Rb2TlBr3 (Immm)

Rb2TlBr3 was modelled from K2TlBr3 (Immm) by replacing K by Rb.

Method
VASP relaxed the cell in PBEsol, with PBE PAW potentials (Br, Rb_sv, Tl_d), a 450 eV cutoff, Gaussian smearing of 0.02 eV. That geometry also served for the hybrid HSE06 (VASP). A copy was also relaxed with the machine-learned potential PET-OMat-S.

Computing times, on virtual CPUs of a shared AMD EPYC server
Method | k-points | One run
PBEsol (VASP) | 6×6×6 | 2.4 min on 1 CPU
r2SCAN (VASP) | 6×6×6 | 2.1 min on 2 CPUs
mBEEF (VASP) | 6×6×6 | 3.8 min on 1 CPU
RS-DDH (VASP) | 3×3×3 | 1.9 min on 6 CPUs
HSE06 (VASP) | 3×3×3 | 1.8 min on 6 CPUs
RPA@r2SCAN (VASP) | n/a | 50 min on 16 CPUs
HSE06+BSE (VASP) | 5×5×5 | 17 min on 16 CPUs
PET-OMat-S | n/a | under 1 s on 1 CPU
One run is the wall time to compute the 6-atom cell from scratch, at fixed geometry with those k-points, plus any analysis of its bands, orbitals and charges, which differs between methods. One run of RS-DDH (VASP) leaves out the run for its permittivity. The time of a method with +BSE in its name includes its semilocal bands and screening, but not the run whose gap it borrows. The RPA's time for a cell covers about twenty starts of its program, on the primitive cell and several k-meshes, which count as one run.

Spin-orbit coupling is left out of the properties listed below, though the crystal holds Tl. The formation energy's elemental references include the Br2 molecule.

Structure
The crystal is orthorhombic (Immm). Its primitive cell in JSON:
{"lattice_angstrom": [[-4.7718, 0.0, 0.0], [0.0, 6.7344, 0.0], [2.3859, -3.3672, -7.1576]], "species": ["Rb", "Rb", "Br", "Br", "Br", "Tl"], "fractional": [[0.6668, 0.6668, 0.3337], [0.3332, 0.3332, 0.6663], [0.0, 0.5, 0.0], [0.3394, 0.8394, 0.6788], [0.6606, 0.1606, 0.3212], [0.0, 0.0, 0.0]]}

Properties
Property | Method and value
Band gap (eV) | PBEsol gives 3.58, HSE06 gives 4.55
Formation energy (eV/atom) | PBEsol gives −1.535, PET-OMat-S gives −1.583
Volume per atom (Å³) | PBEsol gives 38.33, PET-OMat-S gives 41.65
Bulk modulus (GPa) | PBEsol gives 16, PET-OMat-S gives 13
Harmonic-mean hole mass (m_e) | PBEsol gives 1.00
Long-wavelength refractive index | PBEsol gives 1.81

In PBEsol the gap is indirect; the valence edge is mainly Br p and Tl s; the conduction edge is mainly Tl p. Excitons were added by the Bethe-Salpeter equation (HSE06+BSE, in VASP), on PBEsol bands moved rigidly to the gap of HSE06. In tests, such excitons' binding energies lay up to 35% above those of published calculations. The ions are held still. In a polar crystal their screening weakens the real binding, at times severalfold if it is well under 1 eV. The equation's k-mesh and limited bands can put its refractive index 5% off, or 10% near the absorption edge. HSE06's gap is often 1 to 3 eV too narrow in a wide-gap crystal, and about 1 eV in a thin film, which puts the excitons too low by as much, and an index up to 15% too high. In HSE06+BSE, the lowest direct exciton's binding energy is 1.01 eV, the lowest bright exciton's energy is 3.59 eV and the mean refractive index at 589 nm is 2.10. The binding energy counts from the smallest direct gap, and that exciton is bright.

Stability
At 0 K, PBEsol finds no imaginary vibration at the zone centre. The RPA's numerical error is about 5 meV per atom in a crystal with a clear gap and 15 in one without, or at times three times that, so it doesn't resolve smaller differences. In RPA@r2SCAN (VASP), at the PBEsol geometry and so with some strain energy, this crystal's formation energy from the elements is −1.743 eV/atom.